Orthorhombic TiTaPtAl5 from first principles

This crystal was derived from TiMoPtAl5 (Pmm2; itself made from TiMoAl6 by substitution) by replacing Mo by Ta.

Our DFT code relaxed the cell in r2SCAN, with our DFT code's soft PAW datasets, plane waves to 500 eV, Gaussian smearing of 0.1 eV. A copy was also relaxed with the hybrid HSE06 (our DFT code) and PBEsol (our DFT code).

Computing times, on virtual CPUs of a shared AMD EPYC server
Method | k-points | One run
r2SCAN (our DFT code) | 9×10×4 | 72 s on 1 CPU
PBEsol (our DFT code) | 9×10×4 | 46 s on 1 CPU
mBEEF (VASP) | 9×10×4 | not given
r2SCAN+rVV10 (our DFT code) | 9×10×4 | 46 s on 1 CPU
HSE06 (our DFT code) | 7×8×3 | 81 s on 2 CPUs
HISS (our DFT code) | 7×8×3 | 86 s on 2 CPUs
PBEsol+DMFT (w2dynamics) | 10×10×4 | not given
One run is the wall time to compute the 8-atom cell from scratch, at fixed geometry with those k-points, plus any analysis of its bands, orbitals and charges, which differs between methods. DMFT's k-points and times are for primitive cells, which can have fewer atoms, and one run covers its bands and all the iterations of its loop.

The resistivity is only the part that phonons cause in a perfect, ordered crystal, by the Boltzmann equation with harmonic phonons and no thermal expansion. In tests, half of 74 compounds measured 1.1 to 2 times r2SCAN's value, or 1.2 to 2.1 times PBEsol's, in part from their defects. A quarter measured more, carbides often several times as much, and a few about a third less than was computed. Spin-orbit coupling is left out, and can matter with Pt or Ta: in tests with Ta, W, Re, Ir and Pt, leaving it out put the resistivity 4 to 36% low. The mean over directions is the inverse of the mean conductivity, and is near a polycrystal's value. HSE06 tends to make a metal's bands too wide and its moments too large, so a GGA is often nearer to measurement.

Formation energy (eV/atom): r2SCAN gives −0.521, HSE06 gives −0.548, PBEsol gives −0.483
Volume per atom (Å³): r2SCAN gives 15.57, HSE06 gives 15.58, PBEsol gives 15.45
Resistivity from phonons at 300 K (mean over directions), in μΩ cm: r2SCAN gives 26.3, PBEsol gives 27.3
Bulk modulus (GPa): PBEsol gives 140

It has no band gap in r2SCAN. It has none in HSE06 or HISS either. Dynamical mean-field theory (PBEsol+DMFT in w2dynamics; U = 3.7 eV and J = 0.57 eV on Ti d) describes the paramagnet at 600 K. Such results depend on U and J. The paramagnet is a Fermi liquid. It has a mass enhancement of 1.1 and no large unscreened d moment.

At 0 K, r2SCAN finds no imaginary vibration in a supercell of 256 atoms.

The crystal is orthorhombic (Pmm2). Its primitive cell in fractional coordinates:
a, b, c = 3.84, 3.785, 8.569 Å; α, β, γ = 90°, 90°, 90°
Al 0.5 0.5 0.9795
Al 0 0 0.516
Al 0 0.5 0.2538
Al 0.5 0 0.2512
Al 0 0.5 0.7529
Ti 0.5 0.5 0.5031
Ta 0 0 0.0051
Pt 0.5 0 0.7385